ZrTaGa4 (P6/mmm)

This crystal was modelled from ZrTiB4 (P6/mmm) by replacing Ti by Sc, then replacing B by Ga, then replacing Sc by Ta.

How was it computed?
The geometry is from r2SCAN (our DFT code, 500 eV cutoff) under symmetry constraints. Single-point runs followed with the hybrid HSE06 (our DFT code) and RPA@r2SCAN (VASP). Values from PBEsol (our DFT code) follow a separate relaxation.

Computing times, on virtual CPUs of a shared AMD EPYC server
Method | k-points | One run
r2SCAN (our DFT code) | 11×11×6 | 38 s on 1 CPU
r2SCAN (VASP) | 11×11×6 | not given
PBEsol (our DFT code) | 11×11×6 | 27 s on 1 CPU
r2SCAN-L (VASP) | 11×11×6 | not given
r2SCAN+SOC (our DFT code) | 11×11×6 | 86 s on 1 CPU
HSE06 (our DFT code) | 9×9×5 | 50 s on 6 CPUs
HSE12 (our DFT code) | 9×9×5 | 54 s on 6 CPUs
RPA@r2SCAN (VASP) | n/a | not given
One run is the wall time to compute the 6-atom cell from scratch, at fixed geometry with those k-points, plus any analysis of its bands, orbitals and charges, which differs between methods. The RPA's time for a cell covers about twenty starts of its program, on the primitive cell and several k-meshes, which count as one run.

A machine-learned potential finds that this structure, once disturbed, distorts and gains at least 128 meV per atom. The RPA's numerical error is about 5 meV per atom in a crystal with a clear gap and 15 in one without, or at times three times that, so it doesn't resolve smaller differences. HSE06 tends to make a metal's bands too wide and its moments too large, so a GGA is often nearer to measurement. The density of states is a broadened average over interpolated bands, and can be 20% or more from the value at the Fermi level itself.

What does the calculation predict?
Property | Method and value
Formation energy (eV/atom) | r2SCAN gives −0.198, PBEsol gives −0.226, RPA@r2SCAN gives −0.230
Volume per atom (Å³) | r2SCAN gives 16.67, PBEsol gives 16.38
Density of states at E_F (states/eV per atom) | r2SCAN gives 0.78, HSE06 gives 0.68, PBEsol gives 0.80
Highest phonon at Γ (cm⁻¹) | PBEsol gives 219

It has no band gap in r2SCAN, and the states at the Fermi level are mainly Ta d and Zr d. It has none in HSE06 or HSE12 either.

What is known of its stability?
At 0 K, PBEsol finds it unstable against strain.

Where are the atoms?
The crystal is hexagonal (P6/mmm). Its primitive cell in extended XYZ format, in Å:
6
Lattice="4.438 0 0 -2.219 3.8434 0 0 0 5.8636" pbc="T T T"
Ga 0 2.562 1.563
Ga 2.219 1.281 4.301
Ga 2.219 1.281 1.563
Ga 0 2.562 4.301
Ta 0 0 2.932
Zr 0 0 0